Relaxed structures: TiPdGe

One point defect at a time was put into TiPdGe: Ti vacancy; Ge vacancy; Pd vacancy. The perfect cell has 48 atoms. Its lattice was held, and the atoms relaxed.

A neutral Ti vacancy in TiPdGe (F-43m), 48-atom cell, spin-polarized, relaxed in r2SCAN:
{"group": "I-43m", "cell": {"a": 11.834}, "sites": [["Ge", "8c", 0.2462, 0.2462, 0.7538], ["Ge", "12d", 0, 0.25, 0.5], ["Ge", "12e", 0, 0, 0.2544], ["Pd", "8c", 0.1202, 0.1202, 0.8798], ["Pd", "24g", 0.124, 0.3727, 0.6273], ["Ti", "6b", 0, 0, 0.5], ["Ti", "24g", 0.0029, 0.2482, 0.2482]]}

A neutral Ti vacancy in TiPdGe (F-43m), 48-atom cell, spin-polarized, relaxed in PBEsol (doubtful):
{"group": "I-43m", "cell": {"a": 11.768}, "sites": [["Ge", "8c", 0.2459, 0.2459, 0.7541], ["Ge", "12d", 0, 0.25, 0.5], ["Ge", "12e", 0, 0, 0.2543], ["Pd", "8c", 0.1197, 0.1197, 0.8803], ["Pd", "24g", 0.1238, 0.3727, 0.6273], ["Ti", "6b", 0, 0, 0.5], ["Ti", "24g", 0.003, 0.2481, 0.2481]]}

A neutral Ge vacancy in TiPdGe (F-43m), 48-atom cell, spin-polarized, relaxed in r2SCAN:
{"group": "I-43m", "cell": {"a": 11.834}, "sites": [["Ge", "6b", 0, 0, 0.5], ["Ge", "24g", 0.0029, 0.2483, 0.7517], ["Pd", "8c", 0.1215, 0.1215, 0.1215], ["Pd", "24g", 0.1233, 0.3733, 0.3733], ["Ti", "8c", 0.246, 0.246, 0.246], ["Ti", "12d", 0, 0.25, 0.5], ["Ti", "12e", 0, 0, 0.2538]]}

A neutral Ge vacancy in TiPdGe (F-43m), 48-atom cell, spin-polarized, relaxed in PBEsol:
{"group": "I-43m", "cell": {"a": 11.768}, "sites": [["Ge", "6b", 0, 0, 0.5], ["Ge", "24g", 0.0029, 0.2481, 0.7519], ["Pd", "8c", 0.1208, 0.1208, 0.1208], ["Pd", "24g", 0.1233, 0.3732, 0.3732], ["Ti", "8c", 0.2456, 0.2456, 0.2456], ["Ti", "12d", 0, 0.25, 0.5], ["Ti", "12e", 0, 0, 0.2542]]}

A neutral Pd vacancy in TiPdGe (F-43m), 48-atom cell, relaxed in r2SCAN:
{"group": "I-43m", "cell": {"a": 11.834}, "sites": [["Ge", "8c", 0.1209, 0.1209, 0.8791], ["Ge", "24g", 0.1252, 0.1252, 0.3738], ["Pd", "6b", 0, 0, 0.5], ["Pd", "24g", 0.0002, 0.2487, 0.7513], ["Ti", "8c", 0.113, 0.113, 0.113], ["Ti", "24g", 0.1242, 0.3746, 0.3746]]}

A neutral Pd vacancy in TiPdGe (F-43m), 48-atom cell, relaxed in PBEsol:
{"group": "I-43m", "cell": {"a": 11.768}, "sites": [["Ge", "8c", 0.1209, 0.1209, 0.8791], ["Ge", "24g", 0.1253, 0.1253, 0.3739], ["Pd", "6b", 0, 0, 0.5], ["Pd", "24g", 0.0001, 0.2485, 0.7515], ["Ti", "8c", 0.113, 0.113, 0.113], ["Ti", "24g", 0.1243, 0.3746, 0.3746]]}
